Crystal record: Zr3IrCoNiAl3 (P-6)

The starting structure is a calculated one from the Open Quantum Materials Database.

The geometry is from r2SCAN (VASP, 450 eV cutoff) under symmetry constraints. Single-point runs followed with the hybrid HSE06 (VASP). Values from the machine-learned potential SevenNet-0 follow a separate relaxation.

Computing times, on virtual CPUs of a shared AMD EPYC server
Method | k-points | One run
r2SCAN (VASP) | 5×5×9 | not given
r2SCAN (GPAW) | 5×5×9 | 2.6 min on 6 CPUs
MS0 (VASP) | 5×5×9 | not given
LAK (VASP) | 5×5×9 | not given
HSE06 (VASP) | 6×6×10 | not given
SevenNet-0 | n/a | under 1 s on 1 CPU
One run is the wall time to compute the 9-atom cell from scratch, at fixed geometry with those k-points, plus any analysis of its bands, orbitals and charges, which differs between methods. HSE06 (VASP) takes its exact exchange from every second k-point along each axis.

The properties listed below are for a state with no moment on Co or Ni. HSE06 tends to make a metal's bands too wide and its moments too large, so a GGA is often nearer to measurement. The density of states is a broadened average over interpolated bands, and can be 20% or more from the value at the Fermi level itself.

Property | r2SCAN | HSE06 | SevenNet-0
Formation energy (eV/atom) | −0.763 | n/a | −0.720
Volume per atom (Å³) | 16.21 | n/a | 16.61
Bulk modulus (GPa) | n/a | n/a | 130
Density of states at E_F (states/eV per atom) | 0.48 | 0.32 | n/a

It has no band gap in r2SCAN. It has none in HSE06 either.

At 0 K, SevenNet-0 finds it unstable, with imaginary vibration in a supercell of 36 atoms (down to 47i cm⁻¹).

The crystal is hexagonal (P-6). Its primitive cell in extended XYZ format, in Å:
9
Lattice="3.5024 6.0664 0 -7.0048 0 0 0 0 3.4323" pbc="T T T"
Al 0.869 2.551 1.716
Al -1.728 4.038 1.716
Al 0.858 5.544 1.716
Co 0 0 1.716
Ni 0 4.044 0
Zr -1.372 1.518 0
Zr -5.004 0.429 0
Zr -4.131 4.119 0
Ir -3.502 2.022 1.716